Relaxed structures: W3MoC4

A uniaxial stress strained W3MoC4 along [100]. Positive strain is tensile. Indices refer to the conventional cell of the ordered crystal (Imm2). On the hexagonal axes of the simpler crystal in which Mo and W aren't told apart, [100] is of the type <11-20>. The atoms and the rest of the lattice relaxed, so that the only stress is the imposed one.

W3MoC4 (Imm2), -1.5% uniaxial strain along [100], relaxed in PBEsol (GPAW):
{"group": "Imm2", "cell": {"a": 2.855, "b": 11.309, "c": 5.039}, "sites": [["C", "4d", 0, 0.1248, 0.6682], ["C", "4d", 0, 0.3751, 0.6665], ["Mo", "2b", 0, 0.5, 0.0001], ["W", "2a", 0, 0, 0.9986], ["W", "4d", 0, 0.2503, 0.9994]]}

W3MoC4 (Imm2), -0.75% uniaxial strain along [100], relaxed in PBEsol (GPAW):
{"group": "Imm2", "cell": {"a": 2.877, "b": 11.298, "c": 5.026}, "sites": [["C", "4d", 0, 0.1248, 0.3322], ["C", "4d", 0, 0.3751, 0.3339], ["Mo", "2b", 0, 0.5, 0.9995], ["W", "2a", 0, 0, 0.001], ["W", "4d", 0, 0.2504, 0.0003]]}

W3MoC4 (Imm2), +0.75% uniaxial strain along [100], relaxed in PBEsol (GPAW):
{"group": "Imm2", "cell": {"a": 2.92, "b": 11.276, "c": 5.002}, "sites": [["C", "4d", 0, 0.1248, 0.6671], ["C", "4d", 0, 0.3751, 0.6653], ["Mo", "2b", 0, 0.5, 0.0012], ["W", "2a", 0, 0, 0.9997], ["W", "4d", 0, 0.2504, 0.0005]]}

W3MoC4 (Imm2), +1.5% uniaxial strain along [100], relaxed in PBEsol (GPAW):
{"group": "Imm2", "cell": {"a": 2.942, "b": 11.264, "c": 4.991}, "sites": [["C", "4d", 0, 0.1249, 0.3333], ["C", "4d", 0, 0.3751, 0.335], ["Mo", "2b", 0, 0.5, 0.9985], ["W", "2a", 0, 0, 0.9999], ["W", "4d", 0, 0.2504, 0.9992]]}

W3MoC4 (Imm2), +1.5% uniaxial strain along [100], other dimensions held, relaxed in PBEsol (GPAW):
{"group": "Imm2", "cell": {"a": 2.942, "b": 11.288, "c": 5.014}, "sites": [["C", "4d", 0, 0.1249, 0.333], ["C", "4d", 0, 0.3751, 0.3349], ["Mo", "2b", 0, 0.5, 0.9987], ["W", "2a", 0, 0, 0.0001], ["W", "4d", 0, 0.2504, 0.9993]]}
